Mg8Au2Cu4AlGa (P2/m)

Mg8Au2Cu4AlGa was derived from Sc4AuCu2Ga (R-3m) by replacing Sc by Mg, then replacing 50% of the Ga by Al in an ordered pattern.

The geometry is from PBEsol (our DFT code, 420 eV cutoff) under symmetry constraints. Values from the hybrid HSE06 (our DFT code) and the machine-learned potential PET-OMat-S follow a separate relaxation.

Computing times, on virtual CPUs of a shared AMD EPYC server
Method | k-points | One run
PBEsol (our DFT code) | 10×6×6 | 2 min on 2 CPUs
r2SCAN (VASP) | 10×6×6 | not given
HSE06 (our DFT code) | 10×6×6 | 1.8 min on 16 CPUs
HISS (our DFT code) | 10×6×6 | 1.9 min on 16 CPUs
PET-OMat-S | n/a | under 1 s on 1 CPU
One run is the wall time to compute the 16-atom cell from scratch, at fixed geometry with those k-points, plus any analysis of its bands, orbitals and charges, which differs between methods.

A machine-learned potential finds that this structure, once disturbed, distorts and gains at least 11 meV per atom. HSE06 tends to make a metal's bands too wide and its moments too large, so a GGA is often nearer to measurement. The density of states is a broadened average over interpolated bands, and can be 20% or more from the value at the Fermi level itself. The k-mesh alone changes the proportions of a cell here by 5.1%, so axial ratios and single lattice constants are uncertain by about that much.

data_Mg8Au2Cu4AlGa
_symmetry_space_group_name_H-M 'P2/m'
_symmetry_Int_Tables_number 10
_cell_length_a 7.9
_cell_length_b 4.5
_cell_length_c 7.911
_cell_angle_alpha 90
_cell_angle_beta 110.42
_cell_angle_gamma 90
loop_
_atom_site_label
_atom_site_fract_x
_atom_site_fract_y
_atom_site_fract_z
Mg1 0.3661 0 0.1276
Mg2 0.3671 0.5 0.6191
Mg3 0.1159 0.5 0.871
Mg4 0.1184 0 0.3744
Cu1 0.7331 0 0.2352
Cu2 0.2584 0.5 0.2483
Al1 0.5 0.5 0
Ga1 0.5 0 0.5
Au1 0 0 0
Au2 0 0.5 0.5

At 0 K, PET-OMat-S finds it unstable, with imaginary vibration at the zone centre (down to 40i cm⁻¹).

Property | Method and value
Formation energy (eV/atom) | PBEsol gives −0.192, HSE06 gives −0.220, PET-OMat-S gives −0.218
Volume per atom (Å³) | PBEsol gives 16.47, HSE06 gives 17.01, PET-OMat-S gives 16.98
Bulk modulus (GPa) | PET-OMat-S gives 66
Density of states within 0.4 eV of E_F (states/eV per atom) | PBEsol gives 0.30, HSE06 gives 0.25

It has no band gap in PBEsol. It has none in HSE06 or HISS either.